Relaxed structures: TiSn2S6

In a sheet of TiSn2S6, every Ti atom was replaced by Zr, Hf or Pt. Each began in the structure of TiSn2S6, and the atoms and the in-plane lattice relaxed within its symmetry.

A sheet of PtSn2S6, relaxed in PBE (GPAW):
9
Lattice="9.6277 -0.0305 0 -0.6838 3.5942 0 0 0 15.9885" pbc="T T F"
S 3.793 2.584 6.492
S 7.363 1.401 6.6
S 0.895 0.17 6.704
Sn 3.089 0.588 8.009
Pt -0.342 1.797 7.994
Sn 5.854 2.976 7.98
S 8.049 3.393 9.284
S 1.581 2.163 9.389
S 5.151 0.98 9.497
